Relaxed structures: Be2Zn3SSe4

Hydrostatic pressure was applied to Be2Zn3SSe4. The atoms and the lattice relaxed at each pressure.

Be2Zn3SSe4 (R3m), relaxed in LDA (VASP):
{"group": "R3m", "cell": {"a": 3.77, "c": 46.368}, "sites": [["Be", "3a", 0, 0, 0.1983], ["Be", "3a", 0, 0, 0.8028], ["S", "3a", 0, 0, 0.948], ["Se", "3a", 0, 0, 0.1507], ["Se", "3a", 0, 0, 0.3507], ["Se", "3a", 0, 0, 0.5461], ["Se", "3a", 0, 0, 0.7555], ["Zn", "3a", 0, 0, 0.4023], ["Zn", "3a", 0, 0, 0.5983], ["Zn", "3a", 0, 0, 0.9973]]}

Be2Zn3SSe4 (R3m), relaxed in r2SCAN+rVV10 (our DFT code):
{"group": "R3m", "cell": {"a": 3.811, "c": 46.911}, "sites": [["Be", "3a", 0, 0, 0.1982], ["Be", "3a", 0, 0, 0.8027], ["S", "3a", 0, 0, 0.9482], ["Se", "3a", 0, 0, 0.1507], ["Se", "3a", 0, 0, 0.3507], ["Se", "3a", 0, 0, 0.5462], ["Se", "3a", 0, 0, 0.7554], ["Zn", "3a", 0, 0, 0.4022], ["Zn", "3a", 0, 0, 0.5983], ["Zn", "3a", 0, 0, 0.9973]]}

Be2Zn3SSe4 (R3m), relaxed in HSE06 (our DFT code):
{"group": "R3m", "cell": {"a": 3.835, "c": 47.242}, "sites": [["Be", "3a", 0, 0, 0.1979], ["Be", "3a", 0, 0, 0.8029], ["S", "3a", 0, 0, 0.948], ["Se", "3a", 0, 0, 0.1507], ["Se", "3a", 0, 0, 0.3509], ["Se", "3a", 0, 0, 0.5457], ["Se", "3a", 0, 0, 0.756], ["Zn", "3a", 0, 0, 0.4026], ["Zn", "3a", 0, 0, 0.5979], ["Zn", "3a", 0, 0, 0.9974]]}

Be2Zn3SSe4 (R3m), relaxed in r2SCAN0 (our DFT code):
{"group": "R3m", "cell": {"a": 3.819, "c": 47.029}, "sites": [["Be", "3a", 0, 0, 0.1973], ["Be", "3a", 0, 0, 0.802], ["S", "3a", 0, 0, 0.0519], ["Se", "3a", 0, 0, 0.2444], ["Se", "3a", 0, 0, 0.454], ["Se", "3a", 0, 0, 0.6492], ["Se", "3a", 0, 0, 0.8493], ["Zn", "3a", 0, 0, 0.0026], ["Zn", "3a", 0, 0, 0.4019], ["Zn", "3a", 0, 0, 0.5976]]}

Be2Zn3SSe4 (R3m), at 2 GPa, relaxed in r2SCAN (our DFT code):
{"group": "R3m", "cell": {"a": 3.791, "c": 46.701}, "sites": [["Be", "3a", 0, 0, 0.1982], ["Be", "3a", 0, 0, 0.8028], ["S", "3a", 0, 0, 0.9481], ["Se", "3a", 0, 0, 0.1507], ["Se", "3a", 0, 0, 0.3508], ["Se", "3a", 0, 0, 0.5461], ["Se", "3a", 0, 0, 0.7556], ["Zn", "3a", 0, 0, 0.4023], ["Zn", "3a", 0, 0, 0.5982], ["Zn", "3a", 0, 0, 0.9973]]}

Be2Zn3SSe4 (R3m), at 2 GPa, relaxed in PBEsol (our DFT code):
{"group": "R3m", "cell": {"a": 3.767, "c": 46.424}, "sites": [["Be", "3a", 0, 0, 0.197], ["Be", "3a", 0, 0, 0.8017], ["S", "3a", 0, 0, 0.0521], ["Se", "3a", 0, 0, 0.2442], ["Se", "3a", 0, 0, 0.454], ["Se", "3a", 0, 0, 0.6492], ["Se", "3a", 0, 0, 0.8493], ["Zn", "3a", 0, 0, 0.0029], ["Zn", "3a", 0, 0, 0.4019], ["Zn", "3a", 0, 0, 0.5977]]}

Be2Zn3SSe4 (R3m), at 2 GPa, relaxed in r2SCAN+rVV10 (our DFT code):
{"group": "R3m", "cell": {"a": 3.777, "c": 46.557}, "sites": [["Be", "3a", 0, 0, 0.1983], ["Be", "3a", 0, 0, 0.8028], ["S", "3a", 0, 0, 0.9481], ["Se", "3a", 0, 0, 0.1507], ["Se", "3a", 0, 0, 0.3508], ["Se", "3a", 0, 0, 0.5461], ["Se", "3a", 0, 0, 0.7556], ["Zn", "3a", 0, 0, 0.4022], ["Zn", "3a", 0, 0, 0.5982], ["Zn", "3a", 0, 0, 0.9972]]}

Be2Zn3SSe4 (R3m), at 2 GPa, relaxed in HSE06 (our DFT code):
{"group": "R3m", "cell": {"a": 3.799, "c": 46.87}, "sites": [["Be", "3a", 0, 0, 0.1979], ["Be", "3a", 0, 0, 0.803], ["S", "3a", 0, 0, 0.9479], ["Se", "3a", 0, 0, 0.1508], ["Se", "3a", 0, 0, 0.351], ["Se", "3a", 0, 0, 0.5456], ["Se", "3a", 0, 0, 0.7561], ["Zn", "3a", 0, 0, 0.4026], ["Zn", "3a", 0, 0, 0.5978], ["Zn", "3a", 0, 0, 0.9973]]}

Be2Zn3SSe4 (R3m), at 2 GPa, relaxed in r2SCAN0 (our DFT code):
{"group": "R3m", "cell": {"a": 3.785, "c": 46.677}, "sites": [["Be", "3a", 0, 0, 0.1981], ["Be", "3a", 0, 0, 0.8029], ["S", "3a", 0, 0, 0.9481], ["Se", "3a", 0, 0, 0.1507], ["Se", "3a", 0, 0, 0.3509], ["Se", "3a", 0, 0, 0.546], ["Se", "3a", 0, 0, 0.7558], ["Zn", "3a", 0, 0, 0.4024], ["Zn", "3a", 0, 0, 0.598], ["Zn", "3a", 0, 0, 0.9973]]}

Be2Zn3SSe4 (R3m), at 4 GPa, relaxed in r2SCAN (our DFT code):
{"group": "R3m", "cell": {"a": 3.76, "c": 46.375}, "sites": [["Be", "3a", 0, 0, 0.1971], ["Be", "3a", 0, 0, 0.8018], ["S", "3a", 0, 0, 0.052], ["Se", "3a", 0, 0, 0.2443], ["Se", "3a", 0, 0, 0.454], ["Se", "3a", 0, 0, 0.6492], ["Se", "3a", 0, 0, 0.8492], ["Zn", "3a", 0, 0, 0.0028], ["Zn", "3a", 0, 0, 0.4019], ["Zn", "3a", 0, 0, 0.5978]]}

Be2Zn3SSe4 (R3m), at 4 GPa, relaxed in PBEsol (our DFT code):
{"group": "R3m", "cell": {"a": 3.736, "c": 46.102}, "sites": [["Be", "3a", 0, 0, 0.1983], ["Be", "3a", 0, 0, 0.8031], ["S", "3a", 0, 0, 0.9479], ["Se", "3a", 0, 0, 0.1508], ["Se", "3a", 0, 0, 0.3508], ["Se", "3a", 0, 0, 0.5459], ["Se", "3a", 0, 0, 0.7559], ["Zn", "3a", 0, 0, 0.4023], ["Zn", "3a", 0, 0, 0.5979], ["Zn", "3a", 0, 0, 0.997]]}

Be2Zn3SSe4 (R3m), at 4 GPa, relaxed in r2SCAN+rVV10 (our DFT code):
{"group": "R3m", "cell": {"a": 3.747, "c": 46.242}, "sites": [["Be", "3a", 0, 0, 0.1983], ["Be", "3a", 0, 0, 0.8029], ["S", "3a", 0, 0, 0.948], ["Se", "3a", 0, 0, 0.1508], ["Se", "3a", 0, 0, 0.3508], ["Se", "3a", 0, 0, 0.5461], ["Se", "3a", 0, 0, 0.7557], ["Zn", "3a", 0, 0, 0.4022], ["Zn", "3a", 0, 0, 0.5981], ["Zn", "3a", 0, 0, 0.9971]]}

Be2Zn3SSe4 (R3m), at 4 GPa, relaxed in HSE06 (our DFT code):
{"group": "R3m", "cell": {"a": 3.766, "c": 46.54}, "sites": [["Be", "3a", 0, 0, 0.198], ["Be", "3a", 0, 0, 0.8032], ["S", "3a", 0, 0, 0.9479], ["Se", "3a", 0, 0, 0.1508], ["Se", "3a", 0, 0, 0.351], ["Se", "3a", 0, 0, 0.5456], ["Se", "3a", 0, 0, 0.7563], ["Zn", "3a", 0, 0, 0.4026], ["Zn", "3a", 0, 0, 0.5976], ["Zn", "3a", 0, 0, 0.9971]]}

Be2Zn3SSe4 (R3m), at 4 GPa, relaxed in r2SCAN0 (our DFT code):
{"group": "R3m", "cell": {"a": 3.755, "c": 46.362}, "sites": [["Be", "3a", 0, 0, 0.1981], ["Be", "3a", 0, 0, 0.803], ["S", "3a", 0, 0, 0.948], ["Se", "3a", 0, 0, 0.1508], ["Se", "3a", 0, 0, 0.3509], ["Se", "3a", 0, 0, 0.5459], ["Se", "3a", 0, 0, 0.7559], ["Zn", "3a", 0, 0, 0.4024], ["Zn", "3a", 0, 0, 0.5979], ["Zn", "3a", 0, 0, 0.9972]]}

Be2Zn3SSe4 (R3m), at 6 GPa, relaxed in r2SCAN (our DFT code):
{"group": "R3m", "cell": {"a": 3.731, "c": 46.082}, "sites": [["Be", "3a", 0, 0, 0.1983], ["Be", "3a", 0, 0, 0.803], ["S", "3a", 0, 0, 0.9479], ["Se", "3a", 0, 0, 0.1508], ["Se", "3a", 0, 0, 0.3509], ["Se", "3a", 0, 0, 0.546], ["Se", "3a", 0, 0, 0.7559], ["Zn", "3a", 0, 0, 0.4022], ["Zn", "3a", 0, 0, 0.5979], ["Zn", "3a", 0, 0, 0.9971]]}

Be2Zn3SSe4 (R3m), at 6 GPa, relaxed in PBEsol (our DFT code):
{"group": "R3m", "cell": {"a": 3.708, "c": 45.815}, "sites": [["Be", "3a", 0, 0, 0.1983], ["Be", "3a", 0, 0, 0.8033], ["S", "3a", 0, 0, 0.9478], ["Se", "3a", 0, 0, 0.1508], ["Se", "3a", 0, 0, 0.3509], ["Se", "3a", 0, 0, 0.5458], ["Se", "3a", 0, 0, 0.7561], ["Zn", "3a", 0, 0, 0.4023], ["Zn", "3a", 0, 0, 0.5978], ["Zn", "3a", 0, 0, 0.9969]]}

Be2Zn3SSe4 (R3m), at 6 GPa, relaxed in LDA (VASP):
{"group": "R3m", "cell": {"a": 3.682, "c": 45.468}, "sites": [["Be", "3a", 0, 0, 0.1984], ["Be", "3a", 0, 0, 0.8032], ["S", "3a", 0, 0, 0.9478], ["Se", "3a", 0, 0, 0.1508], ["Se", "3a", 0, 0, 0.3508], ["Se", "3a", 0, 0, 0.5459], ["Se", "3a", 0, 0, 0.756], ["Zn", "3a", 0, 0, 0.4022], ["Zn", "3a", 0, 0, 0.5979], ["Zn", "3a", 0, 0, 0.9969]]}

Be2Zn3SSe4 (R3m), at 6 GPa, relaxed in r2SCAN+rVV10 (our DFT code):
{"group": "R3m", "cell": {"a": 3.719, "c": 45.959}, "sites": [["Be", "3a", 0, 0, 0.1983], ["Be", "3a", 0, 0, 0.8031], ["S", "3a", 0, 0, 0.9479], ["Se", "3a", 0, 0, 0.1508], ["Se", "3a", 0, 0, 0.3509], ["Se", "3a", 0, 0, 0.546], ["Se", "3a", 0, 0, 0.7559], ["Zn", "3a", 0, 0, 0.4022], ["Zn", "3a", 0, 0, 0.5979], ["Zn", "3a", 0, 0, 0.997]]}

Be2Zn3SSe4 (R3m), at 6 GPa, relaxed in HSE06 (our DFT code):
{"group": "R3m", "cell": {"a": 3.737, "c": 46.244}, "sites": [["Be", "3a", 0, 0, 0.198], ["Be", "3a", 0, 0, 0.8033], ["S", "3a", 0, 0, 0.9478], ["Se", "3a", 0, 0, 0.1508], ["Se", "3a", 0, 0, 0.3511], ["Se", "3a", 0, 0, 0.5455], ["Se", "3a", 0, 0, 0.7564], ["Zn", "3a", 0, 0, 0.4025], ["Zn", "3a", 0, 0, 0.5975], ["Zn", "3a", 0, 0, 0.997]]}

Be2Zn3SSe4 (R3m), at 6 GPa, relaxed in r2SCAN0 (our DFT code):
{"group": "R3m", "cell": {"a": 3.727, "c": 46.079}, "sites": [["Be", "3a", 0, 0, 0.1969], ["Be", "3a", 0, 0, 0.8019], ["S", "3a", 0, 0, 0.0521], ["Se", "3a", 0, 0, 0.244], ["Se", "3a", 0, 0, 0.4542], ["Se", "3a", 0, 0, 0.649], ["Se", "3a", 0, 0, 0.8492], ["Zn", "3a", 0, 0, 0.0029], ["Zn", "3a", 0, 0, 0.4022], ["Zn", "3a", 0, 0, 0.5976]]}
